Relaxed structures: Cu2ZnIn2S5

In Cu2ZnIn2S5, one In atom in 8 (site 1 of 2) was replaced by Si, Hg or Tl. All runs used one cell of 40 atoms, in which the atoms and the lattice relaxed.

Cu2ZnIn2S5 (P1), relaxed in r2SCAN:
40
Lattice="-1.4799 -7.8209 5.2715 1.4802 -7.8212 -5.2718 10.1321 1.9551 0.0013" pbc="T T T"
In 5.224 -7.821 -4.313
In 9.077 -7.821 -3.178
In 9.077 -3.911 -3.178
S 4.839 -9.776 -2.799
S 4.839 -5.866 -2.799
Zn 2.523 -9.776 -2.19
Zn 2.523 -5.866 -2.19
S 8.589 -9.776 -1.722
S 8.589 -5.866 -1.722
S 8.588 -1.955 -1.722
Cu 6.39 -9.777 -1.066
Cu 6.39 -5.866 -1.066
Cu 6.39 -1.956 -1.066
S 2.148 -11.732 -0.924
S 2.148 -7.821 -0.924
S 2.148 -3.911 -0.924
Cu 0.01 -11.731 -0.001
Cu 0.01 -7.821 -0.001
Cu 0.01 -3.91 -0.001
Cu 0.01 0 -0.001
S 6.058 -11.732 0.106
S 6.057 -7.822 0.106
S 6.057 -3.911 0.106
S 6.057 -0.001 0.106
In 3.744 -11.731 0.959
In 3.744 -7.821 0.959
In 3.744 -3.91 0.959
S -0.249 -13.687 1.186
S -0.249 -9.776 1.186
S -0.25 -5.866 1.186
S -0.25 -1.955 1.186
In 7.597 -7.821 2.093
In 7.597 -3.91 2.093
S 3.359 -9.776 2.472
S 3.359 -5.866 2.472
Zn 1.043 -9.776 3.082
Zn 1.043 -5.866 3.082
S 7.108 -5.866 3.549
Cu 4.91 -5.866 4.206
S 0.668 -7.821 4.347

Cu2ZnIn2S5 (P1), relaxed in PBEsol:
40
Lattice="-1.4691 -7.7605 5.2374 1.4691 -7.761 -5.2381 10.0621 1.9402 0.0028" pbc="T T T"
In 5.185 -7.76 -4.288
In 9.014 -7.76 -3.157
In 9.014 -3.88 -3.157
S 4.811 -9.701 -2.76
S 4.811 -5.82 -2.76
Zn 2.51 -9.701 -2.177
Zn 2.51 -5.821 -2.177
S 8.525 -9.701 -1.687
S 8.525 -5.82 -1.687
S 8.525 -1.94 -1.686
Cu 6.345 -9.702 -1.058
Cu 6.345 -5.821 -1.058
Cu 6.345 -1.941 -1.058
S 2.111 -11.641 -0.923
S 2.111 -7.761 -0.922
S 2.111 -3.881 -0.922
Cu 0.008 -11.641 -0.002
Cu 0.008 -7.761 -0.002
Cu 0.008 -3.88 -0.001
Cu 0.008 0 -0.001
S 6.023 -11.642 0.086
S 6.023 -7.762 0.086
S 6.023 -3.881 0.086
S 6.023 -0.001 0.086
In 3.716 -11.64 0.95
In 3.716 -7.76 0.95
In 3.716 -3.88 0.95
S -0.236 -13.582 1.162
S -0.236 -9.701 1.163
S -0.236 -5.821 1.163
S -0.236 -1.94 1.163
In 7.545 -7.76 2.081
In 7.545 -3.88 2.081
S 3.342 -9.701 2.478
S 3.342 -5.82 2.478
Zn 1.041 -9.701 3.061
Zn 1.041 -5.82 3.061
S 7.056 -5.82 3.551
Cu 4.876 -5.821 4.18
S 0.642 -7.761 4.315

Cu2ZnIn2S5 (P1), relaxed in r2SCAN+D3(BJ)-ATM+SOC:
40
Lattice="-1.4736 -7.79 5.25 1.4739 -7.7904 -5.2503 10.0918 1.9474 0.0022" pbc="T T T"
In 5.202 -7.79 -4.295
In 9.043 -7.79 -3.165
In 9.043 -3.895 -3.165
S 4.819 -9.738 -2.785
S 4.819 -5.843 -2.785
Zn 2.513 -9.738 -2.18
Zn 2.513 -5.843 -2.18
S 8.553 -9.738 -1.713
S 8.553 -5.843 -1.713
S 8.553 -1.948 -1.713
Cu 6.363 -9.738 -1.061
Cu 6.363 -5.843 -1.061
Cu 6.363 -1.948 -1.061
S 2.138 -11.685 -0.922
S 2.138 -7.79 -0.922
S 2.138 -3.895 -0.922
Cu 0.01 -11.685 -0.002
Cu 0.01 -7.79 -0.002
Cu 0.01 -3.895 -0.002
Cu 0.01 0 -0.002
S 6.034 -11.686 0.105
S 6.034 -7.791 0.106
S 6.034 -3.896 0.106
S 6.034 -0.001 0.106
In 3.728 -11.685 0.955
In 3.728 -7.79 0.956
In 3.728 -3.895 0.956
S -0.246 -13.633 1.179
S -0.246 -9.738 1.179
S -0.246 -5.843 1.179
S -0.246 -1.948 1.179
In 7.569 -7.79 2.085
In 7.569 -3.895 2.086
S 3.345 -9.738 2.466
S 3.345 -5.843 2.466
Zn 1.04 -9.738 3.07
Zn 1.039 -5.842 3.07
S 7.08 -5.843 3.537
Cu 4.89 -5.843 4.189
S 0.664 -7.79 4.328

Cu2ZnIn2S5 (started in P1), relaxed in HSE06:
{"group": "Cm", "cell": {"a": 20.365, "b": 3.932, "c": 5.509, "beta": 105.67}, "sites": [["Cu", "2a", 0.0005, 0, 0], ["Cu", "2a", 0.3006, 0.5, 0.8042], ["In", "2a", 0.1985, 0, 0.2146], ["In", "2a", 0.4035, 0, 0.4105], ["S", "2a", 0.0033, 0.5, 0.7769], ["S", "2a", 0.0949, 0, 0.3627], ["S", "2a", 0.1992, 0.5, 0.9363], ["S", "2a", 0.3003, 0, 0.5755], ["S", "2a", 0.3999, 0.5, 0.1335], ["Zn", "2a", 0.0941, 0.5, 0.6028]]}

Cu2ZnIn2S5 (P1), relaxed in CAM-B3LYP:
40
Lattice="-1.4998 -7.8875 5.3331 1.4998 -7.8875 -5.333 10.2216 1.9718 -0.0115" pbc="T T T"
Cu 1.51 -7.888 -5.324
In 5.282 -7.887 -4.365
In 9.152 -7.887 -3.228
In 9.152 -3.943 -3.228
S 4.873 -9.859 -2.897
S 4.873 -5.915 -2.897
Zn 2.548 -9.859 -2.211
Zn 2.548 -5.916 -2.211
S 8.679 -9.859 -1.812
S 8.679 -5.915 -1.812
S 8.679 -1.971 -1.812
Cu 6.449 -9.86 -1.092
Cu 6.449 -5.916 -1.092
Cu 6.449 -1.973 -1.092
S 2.222 -11.831 -0.926
S 2.222 -7.887 -0.926
S 2.222 -3.944 -0.926
Cu 0.01 -11.831 0.009
Cu 0.01 -7.888 0.009
Cu 0.01 -3.944 0.009
S 6.093 -11.832 0.15
S 6.093 -7.888 0.15
S 6.093 -3.944 0.15
S 6.093 -0.001 0.15
In 3.783 -11.831 0.968
In 3.783 -7.887 0.968
In 3.783 -3.943 0.968
S -0.287 -13.803 1.248
S -0.287 -9.859 1.248
S -0.287 -5.916 1.248
S -0.287 -1.972 1.248
In 7.652 -7.887 2.106
In 7.652 -3.943 2.106
S 3.373 -9.859 2.436
S 3.373 -5.915 2.436
Zn 1.048 -9.859 3.122
Zn 1.048 -5.916 3.122
S 7.179 -5.915 3.521
Cu 4.949 -5.917 4.241
S 0.722 -7.887 4.407

Si substituting for In (site 1 of 2) in Cu2ZnIn2S5 (P1), 1 in 8, relaxed in r2SCAN:
40
Lattice="-1.471 -7.7939 5.2329 1.4732 -7.7927 -5.2305 10.1231 1.9469 0.0139" pbc="T T T"
Cu 11.545 -5.878 -5.181
In 5.244 -7.786 -4.279
S 11.085 -7.794 -3.92
Si 9.059 -7.796 -3.154
In 9.081 -3.924 -3.187
S 4.775 -9.768 -2.773
S 4.831 -5.799 -2.756
Zn 2.519 -5.783 -2.175
Zn 2.479 -9.752 -2.128
S 8.62 -9.512 -1.874
S 8.64 -6.077 -1.869
S 8.578 -1.986 -1.706
Cu 6.401 -9.689 -1.127
Cu 6.436 -5.895 -1.102
Cu 6.406 -1.934 -0.981
S 2.137 -11.717 -0.917
S 2.152 -7.765 -0.934
S 2.092 -3.872 -0.863
Cu 10.119 -9.71 -0.051
Cu 0.016 -7.833 -0.054
Cu 10.072 -1.916 0.047
S 6.081 -11.643 0.076
S 6.065 -7.796 0.122
S 6.075 -3.94 0.083
S 6.293 0 0.325
In 3.759 -11.651 0.966
In 3.743 -7.791 0.967
In 3.752 -3.943 0.985
S -0.235 -13.607 1.142
S -0.228 -5.873 1.133
S -0.24 -9.749 1.174
In 7.616 -3.872 2.044
In 7.603 -7.794 2.102
S 3.369 -9.709 2.526
S 3.364 -5.893 2.543
Zn 1.043 -9.741 3.082
Zn 1.029 -5.901 3.067
S 7.107 -5.809 3.527
S 0.592 -7.824 4.339
Cu 4.94 -5.864 4.255

Si substituting for In (site 1 of 2) in Cu2ZnIn2S5 (P1), 1 in 8, relaxed in PBEsol:
40
Lattice="-1.4581 -7.753 5.1971 1.4624 -7.7526 -5.1953 10.0273 1.9354 0.0098" pbc="T T T"
Cu 11.446 -5.848 -5.136
In 5.185 -7.744 -4.221
In 8.996 -3.895 -3.165
Si 8.964 -7.756 -3.128
S 4.742 -9.721 -2.746
S 4.796 -5.763 -2.729
Zn 2.494 -5.748 -2.165
Zn 2.453 -9.698 -2.125
S 8.535 -9.474 -1.84
S 8.554 -6.034 -1.838
S 8.493 -1.972 -1.673
Cu 6.348 -9.643 -1.12
Cu 6.381 -5.862 -1.093
Cu 6.342 -1.916 -0.967
S 2.102 -11.655 -0.928
S 2.114 -7.722 -0.945
S 2.049 -3.853 -0.862
Cu 10.017 -9.654 -0.064
Cu 10.036 -5.858 -0.057
S 6.038 -11.584 0.043
S 6.017 -7.757 0.092
S 6.032 -3.921 0.055
Cu 9.968 -1.912 0.059
S 6.199 -0.003 0.299
In 3.726 -11.58 0.947
In 3.703 -7.752 0.954
In 3.719 -3.934 0.969
S -0.219 -13.529 1.11
S -0.22 -9.694 1.15
S -0.211 -5.852 1.112
S 9.525 -0.004 1.27
In 7.544 -3.862 2.036
In 7.533 -7.757 2.084
S 3.347 -9.659 2.525
S 3.345 -5.866 2.543
Zn 1.03 -5.871 3.045
Zn 1.042 -9.696 3.063
S 7.045 -5.79 3.528
Cu 4.895 -5.843 4.233
S 0.594 -7.784 4.322

Si substituting for In (site 1 of 2) in Cu2ZnIn2S5 (P1), 1 in 8, relaxed in r2SCAN+D3(BJ)-ATM+SOC:
40
Lattice="-1.4641 -7.766 5.2098 1.4668 -7.7648 -5.2073 10.0806 1.9396 0.0147" pbc="T T T"
Cu 11.497 -5.861 -5.152
In 5.219 -7.757 -4.257
S 11.04 -7.767 -3.904
In 9.044 -3.908 -3.17
Si 9.02 -7.768 -3.138
S 4.756 -9.732 -2.761
S 4.812 -5.778 -2.742
Zn 2.508 -5.76 -2.165
Zn 2.469 -9.717 -2.12
S 8.584 -9.48 -1.862
S 8.603 -6.053 -1.858
S 8.54 -1.979 -1.695
Cu 6.38 -9.655 -1.125
Cu 6.413 -5.873 -1.097
Cu 6.375 -1.923 -0.973
S 2.126 -11.675 -0.916
S 2.14 -7.736 -0.934
S 2.08 -3.858 -0.859
Cu 10.072 -9.677 -0.053
Cu 10.09 -5.865 -0.047
S 6.059 -11.6 0.073
S 6.041 -7.769 0.12
S 6.053 -3.927 0.082
Cu 10.028 -1.906 0.054
S 6.259 -0.001 0.322
In 3.744 -11.607 0.96
In 3.726 -7.763 0.961
In 3.738 -3.932 0.98
S -0.231 -13.558 1.134
S -0.223 -5.854 1.125
S -0.235 -9.713 1.166
In 7.587 -3.861 2.039
In 7.574 -7.767 2.094
S 3.355 -9.674 2.519
S 3.35 -5.874 2.536
Zn 1.042 -9.708 3.069
Zn 1.026 -5.88 3.054
S 7.077 -5.791 3.516
Cu 4.916 -5.847 4.24
S 0.591 -7.797 4.322

Si substituting for In (site 1 of 2) in Cu2ZnIn2S5 (P1), 1 in 8, relaxed in HSE06:
40
Lattice="-1.4816 -7.8444 5.2694 1.4811 -7.8442 -5.2693 10.1639 1.9614 0.0077" pbc="T T T"
Cu 11.605 -5.906 -5.237
In 5.279 -7.838 -4.284
S 11.113 -7.842 -3.939
Si 9.095 -7.844 -3.196
In 9.11 -3.957 -3.225
S 4.787 -9.844 -2.816
S 4.845 -5.827 -2.803
Zn 2.528 -5.823 -2.186
Zn 2.483 -9.817 -2.135
S 8.666 -9.565 -1.932
S 8.683 -6.123 -1.927
S 8.625 -2.006 -1.764
Cu 6.418 -9.749 -1.13
Cu 6.45 -5.931 -1.109
Cu 6.437 -1.952 -1.009
S 2.171 -11.793 -0.912
S 2.187 -7.817 -0.927
S 2.134 -3.899 -0.861
Cu 10.162 -9.771 -0.035
Cu 0.018 -7.888 -0.033
Cu 10.111 -1.933 0.038
S 6.086 -11.725 0.095
S 6.078 -7.843 0.144
S 6.076 -3.957 0.108
S 6.323 0 0.333
In 3.773 -11.731 0.973
In 3.761 -7.843 0.972
In 3.762 -3.962 0.995
S -0.26 -13.703 1.172
S -0.274 -9.813 1.209
S -0.258 -5.907 1.166
In 7.631 -3.888 2.046
In 7.616 -7.844 2.114
S 3.375 -9.776 2.494
S 3.371 -5.925 2.509
Zn 1.043 -9.802 3.106
Zn 1.029 -5.937 3.092
S 7.144 -5.838 3.506
Cu 4.961 -5.896 4.264
S 0.642 -7.871 4.38

Hg substituting for In (site 1 of 2) in Cu2ZnIn2S5 (P1), 1 in 8, relaxed in r2SCAN:
40
Lattice="-1.4877 -7.7967 5.2876 1.4843 -7.7949 -5.286 10.1507 1.9511 -0.0052" pbc="T T T"
In 5.278 -7.8 -4.352
Hg 9.163 -7.797 -3.186
In 9.071 -3.938 -3.169
S 4.866 -9.732 -2.798
S 4.847 -5.861 -2.811
Zn 2.538 -9.741 -2.221
Zn 2.542 -5.868 -2.2
S 8.586 -9.77 -1.678
S 8.578 -5.821 -1.681
S 8.605 -1.944 -1.738
Cu 6.41 -9.763 -1.053
Cu 6.399 -5.829 -1.062
Cu 6.404 -1.936 -1.073
S 2.135 -11.687 -0.926
S 2.132 -7.803 -0.92
S 2.164 -3.903 -0.949
Cu 10.13 -9.765 0.007
Cu 10.122 -5.824 0.003
Cu 0.02 -3.894 -0.009
S 6.054 -11.71 0.115
S 6.056 -7.795 0.101
S 6.059 -3.882 0.109
S 6.061 0.002 0.06
In 3.735 -11.71 0.955
In 3.74 -7.795 0.956
In 3.742 -3.873 0.955
S -0.17 -1.949 1.149
S -0.267 -13.664 1.207
S -0.256 -9.745 1.192
S -0.264 -5.826 1.202
In 7.597 -7.793 2.086
In 7.586 -3.856 2.116
S 3.36 -9.753 2.465
S 3.359 -5.832 2.46
Zn 1.049 -9.734 3.086
Zn 1.051 -5.835 3.089
S 7.114 -5.847 3.549
Cu 4.912 -5.857 4.21
S 0.67 -7.784 4.349
Cu -1.472 -7.8 5.28

Hg substituting for In (site 1 of 2) in Cu2ZnIn2S5 (P1), 1 in 8, relaxed in PBEsol:
40
Lattice="-1.4754 -7.7367 5.252 1.4699 -7.7341 -5.2496 10.0676 1.9375 -0.0031" pbc="T T T"
In 5.229 -7.739 -4.322
Hg 9.071 -7.736 -3.164
In 9 -3.907 -3.144
S 4.827 -9.655 -2.755
S 4.815 -5.815 -2.767
Zn 2.513 -9.665 -2.207
Zn 2.523 -5.821 -2.185
S 8.507 -5.786 -1.653
S 8.53 -1.929 -1.7
S 8.513 -9.681 -1.649
Cu 6.343 -5.785 -1.052
Cu 6.348 -1.923 -1.07
Cu 6.35 -9.685 -1.044
S 2.093 -11.596 -0.922
S 2.09 -7.742 -0.917
S 2.121 -3.872 -0.944
Cu 10.052 -9.685 0.008
Cu 10.045 -5.779 0.004
Cu 0.018 -3.863 -0.015
S 6.013 -11.618 0.097
S 6.015 -7.734 0.083
S 6.019 -3.852 0.091
S 6.027 0.003 0.053
In 3.702 -11.619 0.947
In 3.706 -7.734 0.948
In 3.709 -3.843 0.948
S -0.178 -1.933 1.133
S -0.252 -13.557 1.182
S -0.242 -9.67 1.169
S -0.249 -5.782 1.177
In 7.537 -7.732 2.077
In 7.528 -3.824 2.105
S 3.34 -9.676 2.472
S 3.34 -5.787 2.468
Zn 1.043 -9.659 3.066
Zn 1.046 -5.789 3.067
S 7.052 -5.799 3.551
Cu 4.87 -5.81 4.179
S 0.642 -7.724 4.319
Cu -1.46 -7.741 5.237

Hg substituting for In (site 1 of 2) in Cu2ZnIn2S5 (P1), 1 in 8, relaxed in r2SCAN+D3(BJ)-ATM+SOC:
40
Lattice="-1.4817 -7.7632 5.2664 1.4782 -7.7614 -5.2648 10.1068 1.9429 -0.0059" pbc="T T T"
In 5.258 -7.767 -4.333
Hg 9.125 -7.764 -3.172
In 9.034 -3.924 -3.157
S 4.843 -9.69 -2.784
S 4.827 -5.836 -2.797
Zn 2.525 -9.699 -2.212
Zn 2.532 -5.843 -2.191
S 8.549 -9.721 -1.674
S 8.541 -5.803 -1.677
S 8.567 -1.937 -1.731
Cu 6.369 -5.805 -1.059
Cu 6.375 -1.928 -1.07
Cu 6.38 -9.72 -1.05
S 2.122 -11.636 -0.924
S 2.119 -7.769 -0.918
S 2.152 -3.886 -0.946
Cu 10.088 -9.721 0.005
Cu 10.079 -5.8 0.002
Cu 0.019 -3.878 -0.012
S 6.029 -11.659 0.112
S 6.03 -7.761 0.1
S 6.034 -3.866 0.107
S 6.043 0.002 0.066
In 3.718 -11.659 0.951
In 3.722 -7.761 0.952
In 3.725 -3.857 0.952
S -0.176 -1.941 1.143
S -0.263 -13.604 1.199
S -0.252 -9.703 1.186
S -0.26 -5.802 1.194
In 7.566 -7.76 2.078
In 7.556 -3.837 2.106
S 3.346 -9.71 2.459
S 3.345 -5.807 2.454
Zn 1.046 -9.692 3.076
Zn 1.047 -5.81 3.077
S 7.083 -5.82 3.535
Cu 4.89 -5.832 4.193
S 0.666 -7.751 4.333
Cu -1.467 -7.766 5.257

Hg substituting for In (site 1 of 2) in Cu2ZnIn2S5 (P1), 1 in 8, relaxed in HSE06:
40
Lattice="-1.4956 -7.8285 5.3256 1.5012 -7.8233 -5.3162 10.2109 1.9529 -0.0128" pbc="T T T"
In 5.32 -7.831 -4.379
Hg 9.201 -7.829 -3.212
In 9.124 -3.948 -3.198
S 4.899 -9.772 -2.852
S 4.875 -5.884 -2.863
Zn 2.567 -9.785 -2.226
Zn 2.564 -5.891 -2.206
S 8.668 -1.95 -1.786
S 8.659 -9.813 -1.726
S 8.647 -5.838 -1.729
Cu 6.466 -9.804 -1.068
Cu 6.452 -5.851 -1.076
Cu 6.447 -1.942 -1.084
S 2.191 -11.738 -0.914
S 2.184 -7.836 -0.911
S 2.209 -3.917 -0.937
Cu 10.191 -9.81 0.008
Cu 10.177 -5.851 0.002
Cu 0.009 -3.909 0.005
Cu 0.004 -0.009 0.005
S 6.09 -11.754 0.144
S 6.09 -7.828 0.125
S 6.091 -3.9 0.133
S 6.083 0.002 0.083
In 3.777 -11.758 0.968
In 3.78 -7.829 0.964
In 3.778 -3.894 0.962
S -0.284 -13.718 1.246
S -0.275 -9.783 1.228
S -0.287 -5.85 1.234
S -0.202 -1.96 1.189
In 7.639 -7.826 2.091
In 7.624 -3.881 2.123
S 3.379 -9.791 2.449
S 3.375 -5.859 2.44
Zn 1.061 -9.776 3.115
Zn 1.062 -5.866 3.116
S 7.166 -5.876 3.535
Cu 4.943 -5.884 4.235
S 0.7 -7.82 4.393

Tl substituting for In (site 1 of 2) in Cu2ZnIn2S5 (P1), 1 in 8, relaxed in r2SCAN:
40
Lattice="-1.4839 -7.8329 5.2815 1.4843 -7.8332 -5.2819 10.1507 1.958 -0.0012" pbc="T T T"
In 5.232 -7.835 -4.332
Tl 9.122 -7.834 -3.182
In 9.088 -3.914 -3.176
S 4.864 -9.786 -2.801
S 4.847 -5.884 -2.805
Zn 2.548 -9.791 -2.19
Zn 2.532 -5.891 -2.193
S 8.591 -9.847 -1.668
S 8.585 -5.822 -1.67
S 8.605 -1.949 -1.727
Cu 6.394 -5.859 -1.054
Cu 6.396 -1.955 -1.086
Cu 6.403 -9.81 -1.046
S 2.146 -11.747 -0.924
S 2.144 -7.84 -0.92
S 2.169 -3.92 -0.945
Cu 0.001 -11.772 0.019
Cu -0.005 -7.812 0.016
Cu 0.041 -3.908 -0.015
S 6.03 0 0.04
S 6.059 -11.767 0.115
S 6.062 -7.834 0.105
S 6.064 -3.902 0.111
In 3.742 -11.76 0.96
In 3.747 -7.832 0.958
In 3.748 -3.904 0.955
S -0.256 -13.728 1.2
S -0.256 -9.792 1.185
S -0.257 -5.854 1.195
S -0.162 -1.959 1.151
In 7.607 -7.832 2.091
In 7.605 -3.919 2.104
S 3.359 -9.797 2.462
S 3.358 -5.864 2.458
Zn 1.043 -9.787 3.076
Zn 1.045 -5.862 3.084
S 7.117 -5.882 3.553
Cu 4.907 -5.877 4.194
S 0.673 -7.826 4.337
Cu -1.452 -7.839 5.268

Tl substituting for In (site 1 of 2) in Cu2ZnIn2S5 (P1), 1 in 8, relaxed in PBEsol:
40
Lattice="-1.4733 -7.7692 5.2493 1.4733 -7.7698 -5.2501 10.0811 1.9424 0.0001" pbc="T T T"
In 5.193 -7.771 -4.308
Tl 9.052 -7.77 -3.164
In 9.026 -3.883 -3.156
S 4.835 -9.707 -2.762
S 4.821 -5.837 -2.766
Zn 2.533 -9.711 -2.179
Zn 2.521 -5.842 -2.18
S 8.542 -1.934 -1.692
S 8.529 -9.763 -1.638
S 8.524 -5.778 -1.639
Cu 6.353 -1.943 -1.078
Cu 6.355 -9.727 -1.042
Cu 6.347 -5.815 -1.049
S 2.109 -11.652 -0.923
S 2.107 -7.776 -0.919
S 2.129 -3.888 -0.942
Cu 0.005 -11.673 0.017
Cu 0 -7.752 0.015
Cu 0.032 -3.88 -0.017
S 5.999 0 0.024
S 6.027 -11.67 0.094
S 6.029 -7.77 0.085
S 6.03 -3.872 0.091
In 3.72 -7.769 0.95
In 3.719 -3.871 0.947
In 3.715 -11.665 0.951
S -0.156 -1.943 1.132
S -0.241 -13.615 1.176
S -0.241 -9.712 1.163
S -0.242 -5.809 1.172
In 7.556 -7.768 2.079
In 7.553 -3.886 2.091
S 3.344 -9.718 2.47
S 3.342 -5.816 2.466
Zn 1.043 -9.708 3.058
Zn 1.045 -5.815 3.065
S 7.065 -5.833 3.556
Cu 4.875 -5.826 4.17
S 0.645 -7.762 4.308
Cu -1.45 -7.772 5.235

Tl substituting for In (site 1 of 2) in Cu2ZnIn2S5 (P1), 1 in 8, relaxed in r2SCAN+D3(BJ)-ATM+SOC:
40
Lattice="-1.4776 -7.7991 5.2598 1.4778 -7.7995 -5.2603 10.1063 1.9497 -0.0014" pbc="T T T"
In 5.211 -7.801 -4.312
Tl 9.082 -7.8 -3.169
In 9.051 -3.899 -3.164
S 4.84 -9.745 -2.787
S 4.826 -5.858 -2.791
Zn 2.533 -9.749 -2.181
Zn 2.521 -5.865 -2.184
S 8.553 -9.796 -1.665
S 8.548 -5.804 -1.667
S 8.567 -1.943 -1.72
Cu 6.363 -5.836 -1.052
Cu 6.368 -1.947 -1.08
Cu 6.371 -9.766 -1.045
S 2.134 -11.696 -0.922
S 2.132 -7.805 -0.918
S 2.156 -3.903 -0.941
Cu 0.003 -11.719 0.017
Cu -0.002 -7.78 0.015
Cu 0.038 -3.893 -0.017
S 6.011 0 0.047
S 6.034 -11.715 0.113
S 6.036 -7.8 0.104
S 6.039 -3.886 0.109
In 3.725 -11.709 0.956
In 3.729 -7.799 0.955
In 3.73 -3.888 0.952
S -0.169 -1.95 1.147
S -0.252 -13.668 1.191
S -0.252 -9.749 1.178
S -0.252 -5.83 1.187
In 7.576 -7.798 2.083
In 7.574 -3.9 2.094
S 3.345 -9.754 2.456
S 3.343 -5.84 2.453
Zn 1.04 -9.745 3.065
Zn 1.041 -5.838 3.073
S 7.086 -5.855 3.54
Cu 4.885 -5.851 4.178
S 0.669 -7.793 4.32
Cu -1.447 -7.804 5.245

Tl substituting for In (site 1 of 2) in Cu2ZnIn2S5 (P1), 1 in 8, relaxed in HSE06:
40
Lattice="-1.493 -7.8769 5.3096 1.4929 -7.8766 -5.3093 10.2015 1.9693 -0.0041" pbc="T T T"
In 5.267 -7.877 -4.351
Tl 9.158 -7.877 -3.201
In 9.128 -3.932 -3.2
S 4.88 -9.842 -2.857
S 4.865 -5.914 -2.858
Zn 2.559 -9.846 -2.196
Zn 2.541 -5.918 -2.2
S 8.655 -1.961 -1.774
S 8.646 -9.891 -1.732
S 8.642 -5.863 -1.733
Cu 6.432 -9.857 -1.065
Cu 6.425 -5.898 -1.071
Cu 6.429 -1.968 -1.092
S 2.193 -11.813 -0.916
S 2.191 -7.881 -0.914
S 2.206 -3.94 -0.929
Cu 0.005 -11.83 0.02
Cu 0.002 -7.863 0.019
Cu 0.027 -3.939 -0.007
S 6.084 -11.825 0.139
S 6.086 -7.877 0.131
S 6.088 -3.929 0.135
S 6.06 0.001 0.084
In 3.773 -11.822 0.968
In 3.776 -7.877 0.966
In 3.777 -3.931 0.963
S -0.282 -13.797 1.229
S -0.281 -9.846 1.216
S -0.282 -5.894 1.224
S -0.206 -1.969 1.192
In 7.638 -7.876 2.099
In 7.636 -3.945 2.108
S 3.37 -9.849 2.442
S 3.369 -5.901 2.44
Zn 1.045 -9.844 3.1
Zn 1.047 -5.9 3.106
S 7.159 -5.914 3.534
Cu 4.933 -5.907 4.217
S 0.703 -7.872 4.379
Cu -1.472 -7.875 5.303

Tl substituting for In (site 1 of 2) in Cu2ZnIn2S5 (P1), 1 in 8, relaxed in CAM-B3LYP:
40
Lattice="-1.502 -7.8975 5.3378 1.5019 -7.8973 -5.3374 10.2359 1.9744 -0.0117" pbc="T T T"
Cu 1.52 -7.892 -5.337
In 5.288 -7.897 -4.376
Tl 9.188 -7.898 -3.224
In 9.159 -3.941 -3.226
S 4.888 -9.869 -2.902
S 4.875 -5.928 -2.903
Zn 2.57 -9.872 -2.206
Zn 2.552 -5.93 -2.212
S 8.682 -9.912 -1.777
S 8.679 -5.884 -1.777
S 8.69 -1.967 -1.812
Cu 6.455 -9.88 -1.081
Cu 6.449 -5.916 -1.086
Cu 6.454 -1.973 -1.101
S 2.225 -11.844 -0.924
S 2.224 -7.901 -0.923
S 2.235 -3.95 -0.934
Cu 0.005 -11.857 0.023
Cu 0.003 -7.888 0.022
Cu 0.023 -3.953 0
S 6.099 -7.897 0.148
S 6.077 0.001 0.109
S 6.098 -11.853 0.155
S 6.101 -3.942 0.152
In 3.786 -11.851 0.97
In 3.789 -7.897 0.969
In 3.79 -3.944 0.965
S -0.293 -9.872 1.246
S -0.227 -1.974 1.225
S -0.294 -13.829 1.257
S -0.294 -5.914 1.253
In 7.659 -7.897 2.105
In 7.658 -3.957 2.11
S 3.372 -9.874 2.429
S 3.372 -5.918 2.427
Zn 1.047 -9.87 3.118
Zn 1.049 -5.917 3.123
S 7.186 -5.929 3.524
Cu 4.95 -5.922 4.236
S 0.724 -7.894 4.402
